Monoclinic Ir2BiSbP2 from first principles

Ir2BiSbP2 was modelled from IrSbP (P21/c) by replacing 50% of the Sb by Bi in an ordered pattern.

We optimised the atoms and lattice with plane-wave r2SCAN in our DFT code, keeping the symmetry. For comparison we relaxed it with the hybrid HSE06 (our DFT code) and PBEsol (our DFT code).

Computing times, on virtual CPUs of a shared AMD EPYC server
Method | k-points | One run
r2SCAN (our DFT code) | 5×4×5 | 2.3 min on 1 CPU
r2SCAN (GPAW) | 5×4×5 | not given
PBEsol (our DFT code) | 5×4×5 | 91 s on 1 CPU
MS2 (GPAW) | 5×4×5 | not given
HSE12 (VASP) | 3×3×3 | not given
HSE06 (our DFT code) | 3×3×3 | 94 s on 2 CPUs
One run is the wall time to compute the 12-atom cell from scratch, at fixed geometry with those k-points, plus any analysis of its bands, orbitals and charges, which differs between methods. Semilocal runs correct the energies, forces and stresses of HSE06 (our DFT code) for a coarse k-mesh, and a single run's time leaves them out.

Spin-orbit coupling is left out of the properties listed below, though the crystal holds Bi, Ir and Sb. The formation energy's elemental references include orthorhombic P. The HSE06 k-mesh is coarse, which can put its gap about 0.05 eV off.

data_Ir2BiSbP2
_symmetry_space_group_name_H-M 'P21'
_symmetry_Int_Tables_number 4
_cell_length_a 6.325
_cell_length_b 6.253
_cell_length_c 6.329
_cell_angle_alpha 90
_cell_angle_beta 112.53
_cell_angle_gamma 90
loop_
_atom_site_label
_atom_site_fract_x
_atom_site_fract_y
_atom_site_fract_z
P1 0.0775 0.3645 0.1458
P2 0.5803 0.1407 0.1466
Bi1 0.3906 0.8749 0.3447
Sb1 0.1102 0.1224 0.6569
Ir1 0.4535 0.4781 0.1963
Ir2 0.9487 0.0194 0.2051

At 0 K, r2SCAN finds no imaginary vibration at the zone centre. Its r2SCAN energy of mixing from IrSbP and IrBiP in the P21/c structure is +9 meV/atom.

Property | r2SCAN | HSE06 | PBEsol
Band gap (eV) | 0.60 | 0.97 | 0.44
Formation energy (eV/atom) | −0.530 | −0.619 | −0.496
Volume per atom (Å³) | 19.27 | 18.90 | 18.97
Bulk modulus (GPa) | n/a | n/a | 156
Harmonic-mean electron mass (m_e) | 0.375 | 0.421 | 0.356
Harmonic-mean hole mass (m_e) | 0.42 | 0.38 | 0.31

In r2SCAN the gap is indirect.